Cd5BeSe4Te2 (P3m1)

Cd5BeSe4Te2 was modelled from Cd5ZnSe4Te2 (P3m1; itself made from CdSe by substitution) by replacing Zn by Be.

How was it computed?
VASP relaxed the cell in PBEsol, with PBE PAW potentials (Be, Se, Cd, Te), a 450 eV cutoff, Gaussian smearing of 0.02 eV. That geometry also served for the hybrid HSE06 (VASP).

Computing times, on virtual CPUs of a shared AMD EPYC server
Method | k-points | One run
PBEsol (VASP) | 7×7×1 | 2.2 min on 1 CPU
r2SCAN (VASP) | 7×7×1 | 2.8 min on 4 CPUs
HSE06 (VASP) | 4×4×1 | 2.8 min on 12 CPUs
TPSSh (VASP) | 4×4×1 | 2.3 min on 12 CPUs
One run is the wall time to compute the 12-atom cell from scratch, at fixed geometry with those k-points, plus any analysis of its bands, orbitals and charges, which differs between methods.

A machine-learned potential finds that this structure, once disturbed, distorts and gains at least 37 meV per atom. Spin-orbit coupling is left out of the properties listed below, though the crystal holds Te.

Where are the atoms?
data_Cd5BeSe4Te2
_symmetry_space_group_name_H-M 'P3m1'
_symmetry_Int_Tables_number 156
_cell_length_a 4.287
_cell_length_b 4.287
_cell_length_c 21.332
_cell_angle_alpha 90
_cell_angle_beta 90
_cell_angle_gamma 120
loop_
_atom_site_label
_atom_site_fract_x
_atom_site_fract_y
_atom_site_fract_z
Be1 0.3333 0.6667 0.1699
Se1 0.3333 0.6667 0.2732
Se2 0 0 0.1433
Se3 0 0 0.4386
Se4 0.3333 0.6667 0.9766
Cd1 0 0 0.3155
Cd2 0.3333 0.6667 0.4817
Cd3 0 0 0.6685
Cd4 0.3333 0.6667 0.8542
Cd5 0 0 0.0197
Te1 0.3333 0.6667 0.6124
Te2 0 0 0.7983

What is known of its stability?
At 0 K, PBEsol finds no imaginary vibration at the zone centre, though r2SCAN in the program VASP finds it unstable against strain.

What does the calculation predict?
Band gap (eV): PBEsol gives 0.05, HSE06 gives 1.00
Formation energy (eV/atom): PBEsol gives −0.438
Volume per atom (Å³): PBEsol gives 28.29
Bulk modulus (GPa): PBEsol gives 49

The PBEsol gap is so narrow that the bands may be crossed or inverted.